Computed properties of MgZnC3 (P2/m)

MgZnC3 was derived from Mg2C3 (C2/m) by making a 1 + 1 superlattice of Mg and Zn (010) planes.

Method
We optimised the atoms and lattice with plane-wave r2SCAN in VASP, keeping the symmetry. For comparison we relaxed it with the hybrid HSE06 (VASP), PBEsol (VASP) and the machine-learned potential PET-OMat-S.

Computing times, on virtual CPUs of a shared AMD EPYC server
Method | k-points | One run
r2SCAN (VASP) | 8×8×7 | not given
r2SCAN (GPAW) | 8×8×7 | 6.2 min on 8 CPUs
PBEsol (VASP) | 8×8×7 | not given
revTPSS (VASP) | 8×8×7 | not given
HSE06 (VASP) | 4×4×3 | not given
HSEsol (VASP) | 4×4×4 | not given
PET-OMat-S | n/a | under 1 s on 1 CPU
One run is the wall time to compute the 10-atom cell from scratch, at fixed geometry with those k-points, plus any analysis of its bands, orbitals and charges, which differs between methods. Semilocal runs correct the energies, forces and stresses of HSE06 (VASP) for a coarse k-mesh, and a single run's time leaves them out.

An atom moved by 0.9 Å as the cell relaxed, so its bonds may not be those that it was built with. The cell's proportions changed by 88% as it relaxed. The formation energy's elemental references include diamond-cubic C. The HSE06 k-mesh is coarse, which can put its gap about 0.05 eV off.

Structure
data_MgZnC3
_symmetry_space_group_name_H-M 'P2/m'
_symmetry_Int_Tables_number 10
_cell_length_a 5.772
_cell_length_b 3.679
_cell_length_c 6.375
_cell_angle_alpha 90
_cell_angle_beta 115.94
_cell_angle_gamma 90
loop_
_atom_site_label
_atom_site_fract_x
_atom_site_fract_y
_atom_site_fract_z
C1 0 0 0
C2 0 0.5 0.5
C3 0.2467 0 0.0458
C4 0.253 0.5 0.5738
Zn1 0.6624 0 0.2342
Mg1 0.3136 0.5 0.2553

Properties
Method | Band gap (eV) | Formation energy (eV/atom) | Volume per atom (Å³)
r2SCAN | 0.85 | 0.253 | 12.17
HSE06 | 1.45 | 0.373 | 12.33
PBEsol | 0.56 | 0.419 | 12.07
PET-OMat-S | n/a | 0.327 | 12.54

In r2SCAN the gap is indirect; the valence edge is mainly C p; the conduction edge is mainly C p and Zn s. VdW-DF2 in the program VASP disagrees on the formation energy, giving 0.091 eV/atom.

Stability
At 0 K, PET-OMat-S finds almost no stiffness against one strain. In r2SCAN it is unstable against its elements.